Relaxed structures: In3Al2P4As

In In3Al2P4As, every As atom was replaced by N or Sb. Each began in the structure of In3Al2P4As, and the atoms and the lattice relaxed within its symmetry.

In3Al2P4N (Imm2), relaxed in PBEsol:
{"group": "Imm2", "cell": {"a": 3.86, "b": 3.968, "c": 27.12}, "sites": [["Al", "2b", 0, 0.5, 0.2019], ["Al", "2b", 0, 0.5, 0.4138], ["In", "2b", 0, 0.5, 0.5947], ["In", "2b", 0, 0.5, 0.8088], ["In", "2b", 0, 0.5, 0.9799], ["N", "2a", 0, 0, 0.9397], ["P", "2a", 0, 0, 0.1538], ["P", "2a", 0, 0, 0.3671], ["P", "2a", 0, 0, 0.5385], ["P", "2a", 0, 0, 0.7518]]}

In3Al2P4Sb (Imm2), relaxed in PBEsol:
{"group": "Imm2", "cell": {"a": 4.119, "b": 4.144, "c": 29.161}, "sites": [["Al", "2b", 0, 0.5, 0.6103], ["Al", "2b", 0, 0.5, 0.7986], ["In", "2b", 0, 0.5, 0.2049], ["In", "2b", 0, 0.5, 0.3922], ["In", "2b", 0, 0.5, 0.9937], ["P", "2a", 0, 0, 0.1536], ["P", "2a", 0, 0, 0.3413], ["P", "2a", 0, 0, 0.7562], ["P", "2a", 0, 0, 0.9433], ["Sb", "2a", 0, 0, 0.5559]]}

In3Al2P4Sb (Imm2), held on the lattice of In3Al2P4As, relaxed in r2SCAN:
{"group": "Imm2", "cell": {"a": 4.071, "b": 4.082, "c": 28.875}, "sites": [["Al", "2b", 0, 0.5, 0.6105], ["Al", "2b", 0, 0.5, 0.7986], ["In", "2b", 0, 0.5, 0.2049], ["In", "2b", 0, 0.5, 0.3922], ["In", "2b", 0, 0.5, 0.9939], ["P", "2a", 0, 0, 0.1534], ["P", "2a", 0, 0, 0.3409], ["P", "2a", 0, 0, 0.7563], ["P", "2a", 0, 0, 0.9432], ["Sb", "2a", 0, 0, 0.5561]]}

In3Al2P4Sb (Imm2), held on the lattice of In3Al2P4As, relaxed in PBEsol:
{"group": "Imm2", "cell": {"a": 4.062, "b": 4.072, "c": 28.719}, "sites": [["Al", "2a", 0, 0, 0.6106], ["Al", "2a", 0, 0, 0.7986], ["In", "2a", 0, 0, 0.205], ["In", "2a", 0, 0, 0.3922], ["In", "2a", 0, 0, 0.9937], ["P", "2b", 0, 0.5, 0.1535], ["P", "2b", 0, 0.5, 0.341], ["P", "2b", 0, 0.5, 0.7563], ["P", "2b", 0, 0.5, 0.9431], ["Sb", "2b", 0, 0.5, 0.556]]}
